Relaxed structures: SiO2

Superlattices of SiO2 and GeO2 were built with (001) interfaces. Each has n planes of Si and then n of Ge, and n was varied. Each stands free: its atoms and lattice relaxed, so the two kinds of layer share one in-plane lattice. The two pure crystals are given unstrained, in the same structure.

SiO2 (I-42d), relaxed in vdW-DF-cx (Quantum ESPRESSO):
{"group": "I-42d", "cell": {"a": 4.861, "c": 7.33}, "sites": [["O", "8d", 0.118, 0.75, 0.125], ["Si", "4a", 0, 0, 0]]}

SiGeO4 (I-4), 1 + 1 superlattice, relaxed in r2SCAN (VASP):
{"group": "I-4", "cell": {"a": 4.968, "c": 7.454}, "sites": [["Ge", "2c", 0, 0.5, 0.25], ["O", "8g", 0.1289, 0.7608, 0.1205], ["Si", "2a", 0, 0, 0]]}

SiGeO4 (I-4), 1 + 1 superlattice, relaxed in PBEsol (VASP):
{"group": "I-4", "cell": {"a": 4.992, "c": 7.447}, "sites": [["Ge", "2c", 0, 0.5, 0.25], ["O", "8g", 0.1299, 0.7602, 0.1206], ["Si", "2a", 0, 0, 0]]}

SiGeO4 (I-4), 1 + 1 superlattice, relaxed in vdW-DF-cx (Quantum ESPRESSO):
{"group": "I-4", "cell": {"a": 4.889, "c": 7.436}, "sites": [["Ge", "2c", 0, 0.5, 0.25], ["O", "8g", 0.1431, 0.7601, 0.1208], ["Si", "2a", 0, 0, 0]]}

SiGeO4 (I-4), 1 + 1 superlattice, relaxed in PBEsol+D3 (SIESTA):
{"group": "I-4", "cell": {"a": 4.735, "c": 7.44}, "sites": [["Ge", "2c", 0, 0.5, 0.25], ["O", "8g", 0.1689, 0.7629, 0.1203], ["Si", "2a", 0, 0, 0]]}

SiGeO4 (P2221), 2 + 2 superlattice, relaxed in r2SCAN (VASP):
{"group": "P222_1", "cell": {"a": 4.97, "b": 7.521, "c": 4.927}, "sites": [["Ge", "2d", 0.5, 0.3673, 0.25], ["O", "2a", 0.1146, 0, 0.5], ["O", "2b", 0.3553, 0.5, 0.5], ["O", "4e", 0.2412, 0.2369, 0.1221], ["Si", "2c", 0, 0.1181, 0.25]]}

SiGeO4 (P2221), 2 + 2 superlattice, relaxed in PBEsol+D3 (SIESTA):
{"group": "P222_1", "cell": {"a": 4.708, "b": 7.566, "c": 4.662}, "sites": [["Ge", "2d", 0.5, 0.3673, 0.25], ["O", "2a", 0.1551, 0, 0.5], ["O", "2b", 0.3129, 0.5, 0.5], ["O", "4e", 0.2396, 0.2364, 0.0794], ["Si", "2c", 0, 0.1184, 0.25]]}

GeO2 (I-42d), relaxed in r2SCAN (VASP):
{"group": "I-42d", "cell": {"a": 5.059, "c": 7.534}, "sites": [["Ge", "4a", 0, 0, 0], ["O", "8d", 0.1492, 0.75, 0.125]]}
